Orthorhombic Mn3B2TiO8 from first principles

The starting structure is that of Mg3B2TiO8 (Pmc21), with Mg replaced by Mn.

VASP relaxed the atoms and the lattice in PBE+U, with PBE PAW potentials (B, O, Ti_pv, Mn_pv), a 520 eV cutoff, Gaussian smearing of 0.05 eV, U = 3.9 eV on Mn d and 7×3×2 k-points along the computed cell's own vectors. r2SCAN was run once at that geometry, with no U, from the same starting spins. The spins are collinear and spin–orbit coupling is left out, so no moment has an orbital part. An atom's moment is the part within a sphere round it, so the atoms' moments needn't add up to the cell's. In a test, such moments on V to Ni lay typically 0.2 to 0.4 μB from measured ordered moments. In a test, a search of spin orders like the one below ended with antiparallel spins for three in four known antiferromagnets, and with parallel ones for seven in eight ferromagnets.

Computing times, on virtual CPUs of a shared Intel Xeon server
Method | k-points | Work | Runs | Total CPU time
PBE+U (VASP) | 7×3×2 | 1 cell of 28 atoms, relaxed | 6 | 3.6 h
r2SCAN (VASP) | 7×3×2 | 1 cell of 28 atoms, fixed geometry | 1 | 62 min
A total includes any relaxation, mostly from another method's geometry, and further runs for band edges, spin states, other properties or references, whose cells and meshes can differ.

The PBE+U formation energy is against the pure elements, each relaxed by the same method but with no U on Mn. It includes the fitted corrections of Wang et al. (2021) that the Materials Project uses: −0.687 eV for each O and −1.668 eV for each Mn. In a test on known compounds, such values lay typically 0.05 eV per atom from measured enthalpies, and over 0.18 in one case of ten. It doesn't show whether the crystal is stable against other compounds.

The crystal is orthorhombic (Pmc21). Its 28-atom cell in extended XYZ format, in Å:
28
Lattice="3.2317 0 0 0 9.6404 0 0 0 9.7577" pbc="T T T"
B 1.616 3.693 6.595
B 1.616 5.947 1.716
B 0 1.146 3.111
B 0 8.494 7.989
O 1.616 4.916 7.308
O 1.616 4.724 2.429
O 0 9.623 2.361
O 0 0.017 7.24
O 1.616 3.724 5.227
O 1.616 5.916 0.348
O 0 1.111 4.474
O 0 8.53 9.353
O 0 6.031 5.033
O 0 3.61 0.154
O 1.616 8.193 5.129
O 1.616 1.447 0.25
O 0 7.228 7.336
O 0 2.413 2.457
O 1.616 7.165 2.382
O 1.616 2.475 7.261
Ti 1.616 6.572 5.948
Ti 1.616 3.068 1.069
Mn 0 5.546 8.812
Mn 0 4.094 3.934
Mn 1.616 8.97 0.931
Mn 1.616 0.67 5.81
Mn 0 7.919 3.657
Mn 0 1.722 8.536

Spin moments in μB, in the same order of atoms:
PBE+U: 0.01 0.01 0.02 0.02 0.03 0.03 0.01 0.01 0.04 0.04 0.03 0.03 −0.02 −0.02 −0.01 −0.01 0.01 0.01 −0.02 −0.02 0.02 0.02 4.62 4.62 4.63 4.63 −4.61 −4.61
r2SCAN: 0.01 0.01 0.02 0.02 0.04 0.04 0.02 0.02 0.06 0.06 0.06 0.06 −0.03 −0.03 −0.02 −0.02 0.02 0.02 −0.03 −0.03 0.03 0.03 4.54 4.54 4.56 4.56 −4.51 −4.51

Net spin moment of the 28-atom cell: PBE+U gives 10.00 μB, r2SCAN gives 9.98 μB
Formation energy: PBE+U gives −2.653 eV/atom
Volume: PBE+U gives 10.86 Å³ per atom

In PBE+U the state given has antiparallel spins that don't cancel, and a gap at the computed k-points. Its spins started with sizes of 5 μB on Mn. The crystal was first relaxed from a start with parallel spins, and two other patterns of signs were then tried at that geometry. The lower lay 5 meV per atom of Mn below the first state, so it was relaxed in its turn and is the one given. The first had parallel spins, with a net moment of 30.00 μB for this cell. So small a difference leaves the true order open. The relaxation kept the symmetry of the atoms and their starting spins. Any distortions of under 0.02 Å were then averaged out.